Computed properties of Mg2GeO4 (Pbam)

The starting structure is that of Mg2SnO4 (Pbam), with Sn replaced by Ge.

How was it computed?
HSE06: hybrid DFT (our DFT code), gave the structure
r2SCAN: meta-GGA DFT (our DFT code), relaxed for itself
MACE-MPA-0+D3(BJ): machine-learned potential, relaxed for itself

Computing times, on virtual CPUs of a shared AMD EPYC server
Method | k-points | One run
HSE06 (our DFT code) | 5×3×9 | 73 s on 2 CPUs
HSE06 (VASP) | 3×2×5 | not given
r2SCAN (our DFT code) | 5×3×9 | 40 s on 1 CPU
TASK (VASP) | 5×3×9 | not given
r2SCAN (our DFT code, second run) | 5×3×9 | 22 s on 1 CPU
HISS (our DFT code) | 3×2×5 | 69 s on 1 CPU
MACE-MPA-0+D3(BJ) | n/a | under 1 s on 1 CPU
One run is the wall time to compute the 14-atom cell from scratch, at fixed geometry with those k-points, plus any analysis of its bands, orbitals and charges, which differs between methods. Semilocal runs correct the energies, forces and stresses of HSE06 (VASP) and HISS (our DFT code) for a coarse k-mesh, and a single run's time leaves them out.

A review of the runs doubts the volume per atom and band gap from r2SCAN (our DFT code) and PBEsol (our DFT code), as this method may have relaxed the cell to another structure than the given one.

Where are the atoms?
The crystal is orthorhombic (Pbam). Its primitive cell in POSCAR format:
Mg2GeO4
1.0
5.0598 0 0
0 9.2329 0
0 0 2.8975
O Mg Ge
8 4 2
Direct
0.1918 0.8259 0
0.209 0.0747 0.5
0.291 0.5747 0.5
0.3082 0.3259 0
0.6918 0.6741 0
0.709 0.4253 0.5
0.791 0.9253 0.5
0.8082 0.1741 0
0.0297 0.2954 0.5
0.4703 0.7954 0.5
0.5297 0.2046 0.5
0.9703 0.7046 0.5
0 0 0
0.5 0.5 0

What is known of its stability?
At 0 K, PBEsol in our DFT code finds no imaginary vibration at the zone centre.

What does the calculation predict?
Band gap (eV): HSE06 gives 5.41, r2SCAN gives 4.22
Formation energy (eV/atom): HSE06 gives −2.344, r2SCAN gives −2.487, MACE-MPA-0+D3(BJ) gives −2.516
Volume per atom (Å³): HSE06 gives 9.67, r2SCAN gives 9.48, MACE-MPA-0+D3(BJ) gives 9.86
Bulk modulus (GPa): MACE-MPA-0+D3(BJ) gives 124
Harmonic-mean electron mass (m_e): r2SCAN gives 0.341

In HSE06 the gap is direct; the valence edge is mainly O p; the conduction edge is mainly O s and Ge s. The force field rigid-ion Morse disagrees on the bulk modulus, giving 176 GPa. PBEsol in our DFT code disagrees on the bulk modulus, giving 165 GPa.